Relaxed structures from a DFT study of Ce on Zr's site in ZrO2 (Pca21)

They can include metastable forms and reference structures, such as a clean host or a free molecule. Learned potentials proposed many of the starting structures, and made any amorphous part.

A periodic cell (CeO128Zr63, charge -1, atomic moments summing to 0.9 μB), relaxed in r2SCAN:
192
Lattice="0 10.1442 10.1948 0 10.1442 -10.1948 -10.5722 10.1442 0" pbc="T T T"
O -3.872 15.036 -8.905
O -6.503 15.399 -8.92
O -1.337 10.21 -8.824
O -9.104 20.037 -8.83
O -1.869 12.965 -8.449
O -7.197 18.075 -8.366
Zr -2.813 11.307 -7.654
Zr -5.445 14.034 -7.654
Zr -8.086 16.396 -7.655
Zr -0.161 8.934 -7.619
O -4.07 15.028 -6.365
O -6.707 15.402 -6.37
O -1.423 10.342 -6.33
O -9.355 20.086 -6.32
O -0.715 7.953 -5.799
O -3.345 12.336 -5.826
O -5.986 13.023 -5.835
O -0.709 13.05 -5.775
O -8.634 17.404 -5.819
O -3.356 17.408 -5.823
O -5.996 18.095 -5.812
O -8.583 22.433 -5.696
Zr -2.484 8.965 -5.089
Zr -5.121 11.331 -5.104
Zr -7.757 14.029 -5.107
Zr -2.486 14.03 -5.087
Zr -10.402 16.396 -5.113
Zr -5.125 16.402 -5.1
Zr -7.773 19.102 -5.085
Zr -10.406 21.479 -5.089
O -1.236 5.281 -3.846
O -3.86 9.966 -3.818
O -6.498 10.326 -3.826
O -1.214 10.34 -3.801
O -9.134 15.046 -3.838
O -3.861 15.034 -3.819
O -6.501 15.41 -3.82
O -1.216 15.399 -3.817
O -9.149 20.095 -3.794
O -3.863 20.095 -3.819
O -6.506 20.483 -3.811
O -9.146 25.178 -3.804
O -1.942 7.979 -3.253
O -4.568 12.338 -3.28
O -7.191 13.02 -3.307
O -1.945 13.037 -3.252
O -9.872 17.41 -3.276
O -4.582 17.408 -3.27
O -7.228 18.108 -3.26
O -1.926 18.073 -3.304
O -9.877 22.473 -3.235
O -7.225 23.191 -3.238
Zr -0.174 3.924 -2.595
Zr -2.823 6.281 -2.57
Zr -8.083 11.322 -2.567
Zr -5.441 14.033 -2.556
Zr -8.095 16.404 -2.555
Zr -2.802 16.396 -2.559
Zr -5.447 8.973 -2.549
Zr -0.157 8.969 -2.543
Zr -2.799 11.329 -2.546
Zr -0.161 14.037 -2.544
Zr -5.454 19.106 -2.547
Zr -8.096 21.478 -2.549
O -1.439 5.386 -1.29
O -4.06 9.961 -1.272
O -1.423 10.344 -1.264
O -6.674 10.364 -1.268
O -4.06 15.026 -1.275
O -9.358 15.067 -1.29
O -6.703 15.419 -1.278
O -1.426 15.405 -1.272
O -9.357 20.111 -1.263
O -4.116 20.112 -1.265
O -1.532 20.366 -1.328
O -6.728 20.478 -1.266
O -9.356 25.167 -1.265
O -0.784 3.082 -0.836
O -8.54 12.415 -0.82
O -3.371 7.285 -0.726
O -6.002 7.961 -0.733
O -0.695 7.993 -0.695
O -3.337 12.326 -0.715
O -0.704 13.032 -0.714
O -5.94 13.064 -0.71
O -8.644 17.418 -0.727
O -3.362 17.389 -0.737
O -5.999 18.1 -0.714
O -0.7 18.086 -0.713
O -8.633 22.477 -0.71
O -3.345 22.48 -0.728
O -5.989 23.18 -0.719
O -8.618 27.512 -0.678
Zr -2.494 3.939 -0.035
Zr -5.133 6.27 -0.001
Zr -7.772 8.976 -0.008
Zr -2.481 8.969 -0.004
Zr -5.122 11.336 -0.001
Ce -10.474 11.4 0.048
Zr -2.479 14.031 -0.006
Zr -7.748 14.056 -0.011
Zr -10.421 16.409 -0.013
Zr -5.125 16.394 -0.007
Zr -7.774 19.109 -0.004
Zr -2.512 19.072 0.014
Zr -10.413 21.475 -0.002
Zr -5.134 21.477 -0.003
Zr -7.767 24.178 -0.005
Zr -10.41 26.539 0.008
O -1.243 5.272 1.271
O -3.859 9.956 1.279
O -6.491 10.325 1.282
O -1.218 10.337 1.28
O -9.161 15.021 1.275
O -3.87 15.017 1.273
O -6.506 15.42 1.286
O -1.217 15.376 1.272
O -9.153 20.096 1.276
O -3.907 20.085 1.277
O -6.518 20.481 1.28
O -9.141 25.157 1.282
O -4.575 7.264 1.823
O -1.941 7.961 1.829
O -4.575 12.329 1.839
O -7.205 13.019 1.813
O -1.937 13.021 1.828
O -9.87 17.398 1.835
O -4.583 17.402 1.821
O -1.924 18.016 1.821
O -7.234 18.101 1.832
O -9.864 22.471 1.827
O -4.563 22.482 1.824
O -7.215 23.167 1.822
O -9.87 27.517 1.853
O -9.803 12.362 2.095
Zr -2.812 6.264 2.546
Zr -5.449 8.957 2.547
Zr -0.164 8.961 2.539
Zr -2.805 11.324 2.544
Zr -5.457 14.026 2.543
Zr -0.159 14.027 2.541
Zr -8.099 16.396 2.548
Zr -2.813 16.375 2.548
Zr -5.461 19.1 2.54
Zr -8.093 21.471 2.54
Zr -0.179 3.919 2.581
Zr -8.073 11.321 2.592
O -1.436 5.263 3.833
O -4.066 9.952 3.829
O -6.696 10.314 3.845
O -1.425 10.328 3.824
O -9.35 15.03 3.846
O -4.079 15.021 3.83
O -6.717 15.401 3.83
O -1.421 15.399 3.816
O -9.356 20.102 3.812
O -4.071 20.095 3.828
O -6.713 20.477 3.827
O -9.353 25.167 3.824
O -0.706 7.951 4.366
O -3.353 12.326 4.374
O -5.995 13.023 4.374
O -0.709 13.03 4.366
O -8.64 17.406 4.377
O -3.351 17.401 4.384
O -5.999 18.096 4.37
O -8.634 22.48 4.365
Zr -2.476 8.959 5.093
Zr -5.124 11.323 5.093
Zr -7.766 14.036 5.117
Zr -2.489 14.03 5.082
Zr -10.41 16.408 5.111
Zr -5.131 16.4 5.088
Zr -7.772 19.107 5.091
Zr -10.412 21.472 5.087
O -9.154 20.116 6.339
O -1.215 10.334 6.366
O -3.87 15.03 6.373
O -6.504 15.411 6.38
O -4.595 12.335 6.919
O -1.947 13.025 6.883
O -9.863 17.403 6.932
O -4.594 17.419 6.913
O -7.229 18.107 6.927
O -9.866 22.489 6.914
Zr -2.821 11.328 7.633
Zr -5.45 14.039 7.643
Zr -0.162 8.965 7.655
Zr -8.092 16.411 7.661
O -4.072 15.046 8.922
O -6.707 15.407 8.926
O -9.251 20.003 8.864

A periodic cell (CeO64Zr31, charge +2), relaxed in r2SCAN:
96
Lattice="10.5722 0 0 5.2861 -10.1442 0 5.2861 0 -10.1948" pbc="T T T"
Zr 15.972 -3.84 -10.192
Ce 10.671 -8.856 -10.126
Zr 10.754 -3.897 -10.146
Zr 18.303 -6.407 -9.929
O 19.881 -10.026 -8.883
O 14.663 -9.937 -8.917
O 11.988 -5.251 -8.909
O 9.267 -4.869 -8.88
O 14.615 -4.864 -8.897
O 6.723 -0.138 -8.906
O 11.97 -0.139 -8.915
O 17.188 -5.136 -8.836
O 16.779 -7.711 -8.621
O 8.808 -7.415 -8.479
O 14.007 -7.287 -8.415
O 11.268 -2.875 -8.376
O 6.003 -2.807 -8.401
O 13.901 -2.201 -8.374
O 8.634 -2.148 -8.379
O 11.389 -7.859 -8.295
Zr 18.333 -8.994 -7.626
Zr 13.086 -8.942 -7.622
Zr 10.396 -6.18 -7.629
Zr 15.666 -6.213 -7.618
Zr 13.05 -3.87 -7.626
Zr 7.766 -3.821 -7.626
Zr 5.122 -1.187 -7.621
Zr 10.398 -1.175 -7.646
O 14.445 -9.952 -6.365
O 9.131 -9.941 -6.353
O 6.498 -5.229 -6.353
O 9.139 -4.865 -6.351
O 6.5 -0.165 -6.372
O 11.781 -0.173 -6.377
O 11.773 -5.244 -6.348
O 14.419 -4.877 -6.341
O 17.747 -7.915 -5.908
O 9.839 -7.256 -5.864
O 12.522 -7.955 -5.785
O 15.141 -7.261 -5.846
O 12.48 -2.868 -5.816
O 7.194 -2.845 -5.828
O 4.554 -2.178 -5.831
O 9.842 -2.192 -5.836
Zr 16.005 -8.964 -5.11
Zr 10.717 -8.948 -5.114
Zr 8.099 -6.257 -5.118
Zr 13.358 -6.256 -5.073
Zr 5.439 -3.854 -5.11
Zr 10.711 -3.878 -5.094
Zr 8.081 -1.167 -5.098
Zr 13.36 -1.181 -5.097
O 6.72 -5.239 -3.851
O 9.345 -9.959 -3.815
O 14.63 -9.948 -3.833
O 11.985 -5.25 -3.795
O 9.344 -4.875 -3.808
O 14.631 -4.828 -3.774
O 6.683 -0.191 -3.835
O 11.981 -0.178 -3.832
O 6.004 -7.966 -3.301
O 11.279 -7.927 -3.317
O 8.633 -7.275 -3.324
O 13.989 -7.266 -3.304
O 6.005 -2.876 -3.292
O 11.287 -2.875 -3.256
O 3.325 -2.195 -3.288
O 8.646 -2.179 -3.28
Zr 5.225 -6.209 -2.73
Zr 7.784 -8.979 -2.57
Zr 13.026 -8.95 -2.633
Zr 10.393 -6.25 -2.557
Zr 12.963 -3.849 -2.553
Zr 5.107 -1.208 -2.57
Zr 7.769 -3.864 -2.548
Zr 10.389 -1.148 -2.547
O 9.138 -9.983 -1.259
O 14.382 -9.948 -1.304
O 6.498 -5.218 -1.309
O 9.134 -4.862 -1.254
O 1.253 -0.212 -1.288
O 6.47 -0.219 -1.279
O 11.742 -5.257 -1.224
O 3.936 -5.247 -1.15
O 12.498 -7.987 -0.831
O 7.144 -7.844 -0.823
O 9.822 -7.286 -0.778
O 4.497 -2.329 -0.803
O 4.382 -6.624 -0.744
O 1.93 -2.917 -0.726
O 7.203 -2.88 -0.706
O 9.846 -2.148 -0.733
Zr 10.713 -8.984 -0.049
Zr 8.11 -6.219 -0.001
Zr 2.779 -1.185 -0.004
Zr 8.059 -1.186 -0.01

A periodic cell (CeO64Zr31, charge +2), relaxed in HSE06:
96
Lattice="10.5722 0 0 5.2861 -10.1442 0 5.2861 0 -10.1948" pbc="T T T"
Zr 16.103 -9.115 -10.158
Zr 10.709 -3.884 -10.172
Zr 16.062 -3.875 -10.19
Zr 13.373 -1.276 -10.174
Ce 10.594 -8.938 -10.108
Zr 13.37 -6.028 -10.002
O 14.656 -9.971 -8.904
O 17.332 -5.258 -8.901
O 9.371 -4.938 -8.91
O 14.701 -4.882 -8.897
O 6.753 -0.18 -8.861
O 12.01 -0.197 -8.912
O 19.891 -10.085 -8.839
O 12.009 -5.138 -8.829
O 11.509 -7.76 -8.505
O 8.788 -7.422 -8.545
O 16.636 -7.938 -8.431
O 14.012 -7.246 -8.353
O 6.027 -2.884 -8.388
O 11.291 -2.837 -8.373
O 8.658 -2.219 -8.398
O 13.95 -2.249 -8.362
Zr 13.106 -8.952 -7.614
Zr 18.343 -8.977 -7.619
Zr 15.741 -6.287 -7.612
Zr 10.42 -6.233 -7.618
Zr 7.778 -3.875 -7.629
Zr 5.159 -1.24 -7.589
Zr 10.399 -1.206 -7.614
Zr 13.064 -3.834 -7.546
O 9.14 -4.905 -6.362
O 14.437 -4.915 -6.355
O 11.777 -0.172 -6.369
O 9.144 -9.988 -6.343
O 14.43 -9.968 -6.331
O 6.513 -5.246 -6.347
O 11.767 -5.243 -6.324
O 6.498 -0.161 -6.345
O 7.206 -7.937 -5.862
O 12.489 -7.927 -5.87
O 9.84 -7.318 -5.944
O 15.168 -7.288 -5.819
O 7.202 -2.851 -5.842
O 12.48 -2.869 -5.799
O 4.563 -2.242 -5.834
O 9.843 -2.212 -5.833
Zr 16.026 -8.969 -5.066
Zr 10.749 -8.949 -5.106
Zr 8.104 -6.276 -5.105
Zr 13.389 -6.27 -5.101
Zr 5.468 -3.908 -5.085
Zr 10.725 -3.875 -5.077
Zr 8.101 -1.196 -5.065
Zr 13.395 -1.199 -5.102
O 9.396 -10.01 -3.837
O 14.687 -9.992 -3.789
O 6.748 -5.271 -3.801
O 12.007 -5.26 -3.801
O 9.375 -4.913 -3.821
O 14.649 -4.898 -3.829
O 6.738 -0.176 -3.802
O 12.027 -0.208 -3.848
O 8.753 -7.334 -3.415
O 11.318 -7.926 -3.328
O 13.97 -7.316 -3.343
O 6.03 -2.915 -3.271
O 11.291 -2.881 -3.267
O 3.38 -2.219 -3.29
O 8.669 -2.236 -3.275
O 6.099 -7.953 -3.214
Zr 7.892 -9.049 -2.682
Zr 13.047 -8.958 -2.558
Zr 5.128 -6.246 -2.599
Zr 10.439 -6.23 -2.628
Zr 7.784 -3.908 -2.535
Zr 13.065 -3.879 -2.548
Zr 5.15 -1.235 -2.545
Zr 10.434 -1.198 -2.522
O 9.208 -10.042 -1.301
O 14.348 -10.041 -1.275
O 11.756 -5.282 -1.254
O 3.838 -4.884 -1.268
O 9.17 -4.936 -1.256
O 6.526 -0.257 -1.252
O 1.312 -0.087 -1.299
O 6.487 -5.332 -1.204
O 8.13 -7.806 -0.869
O 4.507 -7.244 -0.872
O 12.359 -7.908 -0.797
O 9.549 -7.489 -0.802
O 1.929 -2.858 -0.75
O 7.233 -2.955 -0.718
O 4.584 -2.224 -0.731
O 9.88 -2.199 -0.719
Zr 13.363 -6.249 -0.013
Zr 2.82 -1.186 0.001

A periodic cell (CeO64Zr31), relaxed in HSE06:
96
Lattice="10.5722 0 0 5.2861 -10.1442 0 5.2861 0 -10.1948" pbc="T T T"
Zr 16.023 -8.953 -10.189
Zr 13.406 -6.238 -10.194
Zr 16.022 -3.878 -10.188
Zr 13.353 -1.214 -10.182
Ce 10.683 -8.895 -10.143
O 14.658 -9.97 -8.908
O 19.882 -10.05 -8.86
O 12.002 -5.254 -8.923
O 17.298 -5.251 -8.91
O 9.352 -4.901 -8.921
O 14.658 -4.906 -8.919
O 6.743 -0.192 -8.872
O 11.996 -0.183 -8.915
O 8.719 -7.344 -8.464
O 16.601 -7.938 -8.379
O 13.955 -7.286 -8.39
O 5.998 -2.882 -8.369
O 11.287 -2.879 -8.387
O 8.649 -2.208 -8.378
O 13.932 -2.25 -8.379
O 11.352 -7.916 -8.245
Zr 13.081 -8.959 -7.603
Zr 18.33 -8.972 -7.64
Zr 15.698 -6.263 -7.642
Zr 10.398 -6.233 -7.623
Zr 7.762 -3.879 -7.644
Zr 13.046 -3.898 -7.638
Zr 5.12 -1.217 -7.606
Zr 10.407 -1.197 -7.646
O 14.432 -9.983 -6.353
O 11.775 -5.25 -6.358
O 6.495 -5.249 -6.368
O 9.132 -4.903 -6.372
O 14.423 -4.904 -6.374
O 11.778 -0.177 -6.373
O 9.134 -9.97 -6.346
O 6.491 -0.181 -6.347
O 12.529 -7.97 -5.768
O 7.217 -7.941 -5.841
O 9.854 -7.271 -5.834
O 15.146 -7.278 -5.837
O 7.208 -2.868 -5.837
O 12.498 -2.872 -5.827
O 4.564 -2.207 -5.821
O 9.854 -2.212 -5.834
Zr 10.737 -8.958 -5.091
Zr 16.026 -8.961 -5.09
Zr 8.098 -6.267 -5.088
Zr 13.38 -6.261 -5.086
Zr 5.455 -3.888 -5.1
Zr 10.738 -3.88 -5.083
Zr 8.094 -1.192 -5.082
Zr 13.375 -1.185 -5.086
O 9.369 -9.97 -3.811
O 14.656 -9.968 -3.817
O 6.725 -5.239 -3.83
O 12.01 -5.242 -3.813
O 9.366 -4.899 -3.822
O 14.648 -4.885 -3.835
O 6.722 -0.179 -3.809
O 12.008 -0.162 -3.835
O 6.003 -7.937 -3.282
O 11.281 -7.943 -3.276
O 8.654 -7.274 -3.295
O 13.934 -7.267 -3.289
O 5.999 -2.868 -3.289
O 11.284 -2.864 -3.281
O 3.351 -2.188 -3.272
O 8.648 -2.212 -3.294
Zr 7.776 -8.964 -2.553
Zr 13.036 -8.954 -2.554
Zr 5.123 -6.228 -2.58
Zr 7.759 -3.884 -2.55
Zr 10.409 -6.258 -2.546
Zr 13.046 -3.87 -2.543
Zr 5.125 -1.182 -2.539
Zr 10.402 -1.186 -2.537
O 14.359 -10.028 -1.298
O 9.144 -9.948 -1.262
O 6.49 -5.233 -1.282
O 11.778 -5.241 -1.27
O 9.139 -4.885 -1.277
O 3.845 -4.845 -1.282
O 1.259 -0.221 -1.299
O 6.471 -0.167 -1.263
O 7.252 -7.897 -0.775
O 4.541 -7.165 -0.801
O 12.516 -7.942 -0.737
O 9.882 -7.254 -0.73
O 1.927 -2.879 -0.713
O 7.202 -2.875 -0.744
O 4.57 -2.186 -0.727
O 9.858 -2.202 -0.725
Zr 13.362 -6.227 -0.017
Zr 5.439 -3.886 -0.007
Zr 2.811 -1.18 0

A periodic cell (CeO64Zr31, charge -1, net moment 1 μB), relaxed in HSE06:
96
Lattice="10.5722 0 0 5.2861 -10.1442 0 5.2861 0 -10.1948" pbc="T T T"
Zr 16.017 -8.95 -10.192
Zr 16.024 -3.88 -10.182
Zr 13.344 -1.218 -10.173
Ce 10.658 -8.884 -10.145
O 14.651 -9.969 -8.911
O 11.996 -5.266 -8.929
O 17.292 -5.255 -8.907
O 9.345 -4.899 -8.927
O 14.66 -4.913 -8.921
O 11.967 -0.196 -8.921
O 19.812 -10.101 -8.813
O 6.767 -0.242 -8.827
O 8.715 -7.343 -8.461
O 16.6 -7.948 -8.375
O 13.96 -7.294 -8.397
O 5.993 -2.894 -8.357
O 11.287 -2.887 -8.383
O 13.937 -2.289 -8.383
O 8.658 -2.222 -8.376
O 11.366 -7.909 -8.12
Zr 18.331 -8.986 -7.651
Zr 15.698 -6.268 -7.651
Zr 10.399 -1.2 -7.656
Zr 13.07 -8.967 -7.6
Zr 10.393 -6.241 -7.618
Zr 7.761 -3.884 -7.648
Zr 13.044 -3.915 -7.643
Zr 5.119 -1.212 -7.609
O 14.438 -9.989 -6.355
O 6.493 -5.253 -6.369
O 11.777 -5.258 -6.353
O 9.129 -4.9 -6.37
O 14.426 -4.907 -6.38
O 11.784 -0.184 -6.384
O 9.14 -9.961 -6.327
O 6.49 -0.192 -6.323
O 7.223 -7.943 -5.844
O 9.859 -7.258 -5.808
O 15.15 -7.276 -5.843
O 7.211 -2.869 -5.836
O 12.502 -2.878 -5.822
O 4.563 -2.207 -5.818
O 9.857 -2.212 -5.835
O 12.55 -7.991 -5.721
Zr 10.74 -8.954 -5.088
Zr 16.031 -8.961 -5.099
Zr 8.097 -6.268 -5.088
Zr 13.383 -6.264 -5.087
Zr 5.457 -3.888 -5.106
Zr 10.736 -3.88 -5.087
Zr 8.096 -1.191 -5.082
Zr 13.375 -1.183 -5.086
O 12.005 -0.154 -3.857
O 9.375 -9.971 -3.807
O 14.661 -9.964 -3.823
O 6.733 -5.226 -3.837
O 12.007 -5.242 -3.815
O 9.368 -4.894 -3.824
O 14.643 -4.877 -3.845
O 6.725 -0.183 -3.798
O 6.002 -7.928 -3.297
O 11.274 -7.948 -3.261
O 8.663 -7.27 -3.304
O 13.927 -7.263 -3.3
O 5.993 -2.863 -3.292
O 11.277 -2.862 -3.285
O 3.347 -2.179 -3.269
O 8.647 -2.217 -3.305
Zr 7.776 -8.962 -2.555
Zr 13.038 -8.954 -2.553
Zr 10.412 -6.254 -2.551
Zr 5.114 -6.22 -2.581
Zr 7.759 -3.882 -2.555
Zr 13.039 -3.858 -2.547
Zr 5.126 -1.175 -2.532
Zr 10.406 -1.18 -2.532
O 14.316 -10.085 -1.331
O 9.156 -9.931 -1.261
O 6.489 -5.212 -1.293
O 11.786 -5.239 -1.275
O 9.142 -4.88 -1.283
O 3.843 -4.769 -1.291
O 1.309 -0.276 -1.341
O 6.46 -0.162 -1.261
O 7.319 -7.86 -0.832
O 4.496 -7.056 -0.848
O 7.197 -2.874 -0.75
O 12.527 -7.953 -0.729
O 9.916 -7.23 -0.724
O 1.925 -2.886 -0.699
O 4.577 -2.166 -0.715
O 9.86 -2.209 -0.722
Zr 8.12 -6.24 -0.01
Zr 13.373 -6.213 -0.034
Zr 5.431 -3.883 -0.01
Zr 2.801 -1.168 -0.002

A periodic cell (CeO64Zr31, charge -2, net moment 2 μB), relaxed in HSE06:
96
Lattice="10.5722 0 0 5.2861 -10.1442 0 5.2861 0 -10.1948" pbc="T T T"
Zr 16.01 -8.946 -10.191
Zr 16.026 -3.884 -10.178
Zr 8.081 -1.163 -10.186
Zr 13.344 -1.217 -10.176
Ce 10.652 -8.823 -10.096
O 14.647 -9.966 -8.912
O 17.284 -5.266 -8.911
O 12.032 -5.214 -8.937
O 14.67 -4.911 -8.926
O 9.289 -4.82 -8.927
O 11.964 -0.205 -8.923
O 19.82 -10.109 -8.813
O 6.752 -0.261 -8.819
O 8.68 -7.373 -8.505
O 16.579 -7.964 -8.375
O 13.946 -7.278 -8.391
O 11.284 -2.877 -8.374
O 13.941 -2.287 -8.391
O 8.648 -2.2 -8.352
O 5.992 -2.904 -8.35
O 11.372 -7.976 -8.055
Zr 18.337 -8.992 -7.659
Zr 15.704 -6.27 -7.664
Zr 10.392 -6.242 -7.659
Zr 10.394 -1.2 -7.652
Zr 13.066 -8.972 -7.586
Zr 7.769 -3.894 -7.646
Zr 13.053 -3.905 -7.635
Zr 5.132 -1.208 -7.612
O 6.505 -5.261 -6.376
O 11.813 -5.25 -6.352
O 9.138 -4.889 -6.357
O 14.452 -4.898 -6.393
O 11.788 -0.193 -6.376
O 9.147 -9.964 -6.324
O 14.453 -9.994 -6.341
O 6.502 -0.21 -6.304
O 7.214 -7.94 -5.862
O 15.147 -7.28 -5.863
O 9.838 -7.282 -5.807
O 7.218 -2.869 -5.822
O 12.508 -2.87 -5.813
O 4.563 -2.211 -5.82
O 9.863 -2.217 -5.823
O 12.558 -8.002 -5.708
Zr 16.031 -8.962 -5.108
Zr 10.747 -8.942 -5.086
Zr 8.112 -6.28 -5.096
Zr 13.379 -6.252 -5.116
Zr 5.469 -3.888 -5.119
Zr 10.741 -3.892 -5.091
Zr 8.1 -1.19 -5.07
Zr 13.381 -1.177 -5.084
O 14.641 -4.872 -3.863
O 12.015 -0.152 -3.85
O 9.382 -9.972 -3.799
O 14.677 -9.964 -3.811
O 6.742 -5.218 -3.847
O 12.012 -5.242 -3.81
O 9.379 -4.894 -3.816
O 6.743 -0.179 -3.777
O 13.917 -7.264 -3.358
O 6.016 -7.919 -3.329
O 11.271 -7.95 -3.252
O 8.665 -7.268 -3.295
O 5.99 -2.862 -3.291
O 11.278 -2.857 -3.276
O 3.349 -2.18 -3.262
O 8.648 -2.219 -3.293
Zr 5.105 -6.228 -2.617
Zr 7.757 -3.885 -2.558
Zr 7.771 -8.958 -2.549
Zr 13.054 -8.93 -2.539
Zr 10.414 -6.255 -2.542
Zr 13.041 -3.858 -2.544
Zr 5.133 -1.176 -2.524
Zr 10.411 -1.171 -2.512
O 14.313 -10.08 -1.314
O 9.15 -9.929 -1.257
O 6.472 -5.226 -1.3
O 11.79 -5.237 -1.27
O 9.134 -4.878 -1.28
O 3.857 -4.783 -1.298
O 1.298 -0.256 -1.32
O 6.454 -0.157 -1.254
O 4.417 -7.144 -0.982
O 7.304 -7.851 -0.838
O 7.192 -2.869 -0.76
O 12.493 -7.94 -0.742
O 9.904 -7.229 -0.719
O 1.931 -2.884 -0.695
O 4.576 -2.168 -0.706
O 9.861 -2.215 -0.718
Zr 8.107 -6.234 -0.004
Zr 13.399 -6.221 -0.026
Zr 5.429 -3.898 -0.007

A periodic cell (CeO64Zr31, charge -3, net moment 1 μB), relaxed in HSE06:
96
Lattice="10.5722 0 0 5.2861 -10.1442 0 5.2861 0 -10.1948" pbc="T T T"
Zr 16.005 -8.948 -10.182
Zr 8.088 -1.175 -10.185
Zr 13.322 -1.242 -10.181
Ce 10.634 -8.77 -10.121
Zr 18.831 -6.247 -10.145
O 14.65 -4.898 -8.951
O 14.629 -9.958 -8.906
O 17.259 -5.272 -8.929
O 12.04 -5.194 -8.935
O 9.214 -4.678 -8.851
O 11.949 -0.215 -8.909
O 19.8 -10.082 -8.824
O 6.73 -0.232 -8.832
O 8.655 -7.344 -8.396
O 13.935 -7.273 -8.415
O 5.977 -2.885 -8.366
O 11.275 -2.87 -8.365
O 13.935 -2.254 -8.378
O 16.56 -7.984 -8.346
O 8.607 -2.141 -8.32
O 11.367 -7.935 -8.1
Zr 15.709 -6.257 -7.699
Zr 10.375 -6.208 -7.741
Zr 13.055 -8.968 -7.606
Zr 18.311 -9.013 -7.639
Zr 7.725 -3.872 -7.639
Zr 13.047 -3.875 -7.649
Zr 5.122 -1.18 -7.628
Zr 10.377 -1.208 -7.649
O 6.5 -5.244 -6.392
O 11.791 -5.229 -6.398
O 9.132 -4.891 -6.354
O 14.458 -4.873 -6.422
O 11.778 -0.188 -6.368
O 9.145 -9.959 -6.321
O 14.433 -9.971 -6.329
O 6.493 -0.192 -6.306
O 15.167 -7.262 -5.912
O 12.541 -7.977 -5.77
O 7.227 -7.948 -5.849
O 9.868 -7.273 -5.796
O 12.513 -2.868 -5.81
O 7.214 -2.846 -5.802
O 4.569 -2.2 -5.828
O 9.865 -2.202 -5.812
Zr 13.374 -6.236 -5.194
Zr 10.778 -8.931 -5.059
Zr 16.022 -8.943 -5.108
Zr 8.136 -6.287 -5.108
Zr 5.477 -3.874 -5.127
Zr 10.735 -3.893 -5.11
Zr 13.394 -1.181 -5.073
Zr 8.097 -1.154 -5.034
O 6.74 -5.217 -3.877
O 12.02 -5.238 -3.854
O 14.639 -4.862 -3.88
O 9.411 -9.98 -3.791
O 14.728 -9.973 -3.794
O 9.381 -4.896 -3.823
O 6.791 -0.134 -3.755
O 12.039 -0.148 -3.85
O 13.937 -7.28 -3.55
O 6.046 -7.902 -3.36
O 8.684 -7.281 -3.305
O 5.998 -2.858 -3.297
O 11.291 -2.867 -3.282
O 3.356 -2.187 -3.266
O 8.656 -2.231 -3.29
O 11.318 -7.923 -3.225
Zr 5.076 -6.24 -2.666
Zr 7.783 -8.968 -2.557
Zr 7.755 -3.896 -2.57
Zr 13.041 -3.875 -2.552
Zr 10.428 -6.24 -2.546
Zr 5.151 -1.182 -2.496
Zr 10.419 -1.186 -2.501
Zr 13.141 -8.801 -2.43
O 14.304 -10.142 -1.31
O 9.152 -9.94 -1.255
O 14.728 -7.454 -1.313
O 6.503 -5.303 -1.348
O 11.791 -5.216 -1.321
O 3.904 -4.854 -1.324
O 9.139 -4.883 -1.296
O 1.301 -0.26 -1.328
O 6.455 -0.173 -1.227
O 7.306 -7.87 -0.847
O 7.185 -2.917 -0.761
O 9.887 -7.227 -0.727
O 1.939 -2.893 -0.708
O 4.553 -2.205 -0.714
O 9.857 -2.239 -0.711
O 12.447 -7.959 -0.646
Zr 8.105 -6.236 -0.03
Zr 5.42 -4.01 -0.005
Zr 10.754 -3.915 -0.006
